Relaxed structures: MnS

In MnS at 2 GPa, every Mn atom was replaced by Mg, Fe or Ni. Each began in the structure of MnS, and the atoms and the lattice relaxed at 2 GPa within its symmetry.

MgS (P4/nmm), at 2 GPa, relaxed in PBEsol (GPAW):
{"group": "P4/nmm", "origin": 2, "cell": {"a": 4.429, "c": 3.775}, "sites": [["Mg", "2a", 0.25, 0.75, 0], ["S", "2c", 0.25, 0.25, 0.2947]]}

FeS (P4/nmm), at 2 GPa, relaxed in PBEsol (GPAW) (doubtful):
{"group": "P4/nmm", "origin": 2, "cell": {"a": 3.544, "c": 4.808}, "sites": [["Fe", "2a", 0.25, 0.75, 0], ["S", "2c", 0.25, 0.25, 0.253]]}

NiS (P4/nmm), at 2 GPa, relaxed in PBEsol (GPAW):
{"group": "P4/nmm", "origin": 2, "cell": {"a": 3.655, "c": 4.479}, "sites": [["Ni", "2a", 0.25, 0.75, 0], ["S", "2c", 0.25, 0.25, 0.2679]]}
